Relaxed structures: TaWS2Se2

In TaWS2Se2, one Se atom in 8 (site 1 of 4) was replaced by Cl or Br. All runs used one cell of 24 atoms, in which the atoms and the lattice relaxed.

TaWS2Se2 (Pm), relaxed in r2SCAN+D3(BJ) (VASP):
{"group": "Pm", "cell": {"a": 5.739, "b": 3.312, "c": 12.638, "beta": 90.51}, "sites": [["S", "1a", 0.3255, 0, 0.1303], ["S", "1a", 0.6727, 0, 0.6214], ["S", "1a", 0.6759, 0, 0.8715], ["S", "1b", 0.1667, 0.5, 0.628], ["Se", "1a", 0.3297, 0, 0.3818], ["Se", "1b", 0.1737, 0.5, 0.8811], ["Se", "1b", 0.8251, 0.5, 0.1172], ["Se", "1b", 0.8311, 0.5, 0.3787], ["Ta", "1a", 0.3501, 0, 0.7464], ["Ta", "1b", 0.8274, 0.5, 0.7469], ["W", "1a", 0.6573, 0, 0.2484], ["W", "1b", 0.1648, 0.5, 0.2484]]}

TaWS2Se2 (Pm), relaxed in rev-vdW-DF2 (VASP):
{"group": "Pm", "cell": {"a": 5.733, "b": 3.312, "c": 12.63, "beta": 90.65}, "sites": [["S", "1a", 0.1687, 0, 0.6252], ["S", "1b", 0.3238, 0.5, 0.129], ["S", "1b", 0.6716, 0.5, 0.6207], ["S", "1b", 0.6768, 0.5, 0.8717], ["Se", "1a", 0.1764, 0, 0.8839], ["Se", "1a", 0.8232, 0, 0.1153], ["Se", "1a", 0.8307, 0, 0.3807], ["Se", "1b", 0.3293, 0.5, 0.3837], ["Ta", "1a", 0.8331, 0, 0.7466], ["Ta", "1b", 0.3462, 0.5, 0.7463], ["W", "1a", 0.1635, 0, 0.2484], ["W", "1b", 0.6566, 0.5, 0.2485]]}

Cl substituting for Se (site 1 of 4) in TaWS2Se2 (Pm), 1 in 8, relaxed in r2SCAN+D3(BJ) (VASP):
24
Lattice="0 -6.603 0 5.7171 -3.3015 0.0105 0.0291 3.3015 12.4207" pbc="T T T"
Se 1.008 -3.301 1.436
Se 0.991 -6.603 1.452
S 3.837 -8.273 1.607
S 3.837 -4.933 1.607
W 4.773 -6.603 3.109
W 1.968 -4.943 3.115
W 4.765 -3.301 3.122
W 1.968 -1.66 3.115
Cl 0.977 0 4.669
Se 3.849 -4.958 4.816
Se 0.971 -3.301 4.77
Se 3.849 -1.645 4.816
S 1.89 -4.955 7.676
S 1.89 -1.648 7.676
S 4.777 -6.603 7.766
S 4.78 -3.301 7.758
Ta 3.746 -4.945 9.265
Ta 1.015 -3.301 9.262
Ta 3.746 -1.658 9.265
Ta 1.006 0 9.264
S 1.892 -1.65 10.839
S 1.892 1.65 10.839
Se 4.763 -3.301 10.971
Se 4.763 0 10.961

Cl substituting for Se (site 1 of 4) in TaWS2Se2 (Pm), 1 in 8, relaxed in rev-vdW-DF2 (VASP):
24
Lattice="0 -6.5967 0 5.7106 -3.2983 0.0157 0.0404 3.2983 12.4158" pbc="T T T"
Se 0.999 -6.597 1.42
Se 1.015 -3.298 1.41
S 3.839 -8.266 1.593
S 3.839 -4.927 1.593
W 4.776 -6.597 3.112
W 1.967 -4.942 3.117
W 4.773 -3.298 3.126
W 1.967 -1.654 3.117
Cl 0.98 0 4.681
Se 3.849 -4.953 4.846
Se 0.974 -3.298 4.8
Se 3.849 -1.644 4.846
S 4.774 -6.597 7.736
S 1.9 -4.95 7.663
S 4.776 -3.298 7.73
S 1.9 -1.647 7.663
Ta 3.767 -4.943 9.264
Ta 1 -3.298 9.257
Ta 3.767 -1.654 9.264
Ta 0.994 0 9.258
S 1.897 -1.649 10.845
S 1.897 1.649 10.845
Se 4.758 -3.298 11.001
Se 4.758 0 10.993

Br substituting for Se (site 1 of 4) in TaWS2Se2 (Pm), 1 in 8, relaxed in r2SCAN+D3(BJ) (VASP):
24
Lattice="0 -6.6199 0 5.7323 -3.31 0.015 0.0388 3.31 12.4544" pbc="T T T"
Se 1.005 -3.31 1.428
Se 0.992 -6.62 1.467
S 3.847 -8.29 1.601
S 3.847 -4.949 1.601
W 4.783 -6.62 3.106
W 1.976 -4.946 3.11
W 4.763 -3.31 3.119
W 1.976 -1.674 3.11
Se 3.855 -4.971 4.809
Se 0.97 -3.31 4.76
Se 3.855 -1.649 4.809
Br 0.974 0 4.824
S 1.91 -4.961 7.707
S 1.91 -1.659 7.707
S 4.808 -6.62 7.787
S 4.803 -3.31 7.802
Ta 3.769 -4.979 9.295
Ta 1.018 -3.31 9.291
Ta 3.769 -1.641 9.295
Ta 1.035 0 9.291
S 1.908 -1.658 10.864
S 1.908 1.658 10.864
Se 4.786 -3.31 10.986
Se 4.789 0 11

Br substituting for Se (site 1 of 4) in TaWS2Se2 (Pm), 1 in 8, relaxed in rev-vdW-DF2 (VASP):
24
Lattice="0 -6.6147 0 5.7265 -3.3074 0.0195 0.0486 3.3074 12.4504" pbc="T T T"
Se 1 -6.615 1.437
Se 1.012 -3.307 1.404
S 3.851 -8.284 1.588
S 3.851 -4.945 1.588
W 4.787 -6.615 3.11
W 1.976 -4.946 3.112
W 4.772 -3.307 3.123
W 1.976 -1.669 3.112
Se 3.856 -4.967 4.839
Se 0.974 -3.307 4.79
Se 3.856 -1.648 4.839
Br 0.979 0 4.843
S 1.917 -4.958 7.693
S 1.917 -1.657 7.693
S 4.801 -6.615 7.758
S 4.798 -3.307 7.772
Ta 3.787 -4.972 9.292
Ta 1.005 -3.307 9.284
Ta 3.787 -1.643 9.292
Ta 1.017 0 9.286
S 1.911 -1.656 10.869
S 1.911 1.656 10.869
Se 4.779 -3.307 11.017
Se 4.781 0 11.028
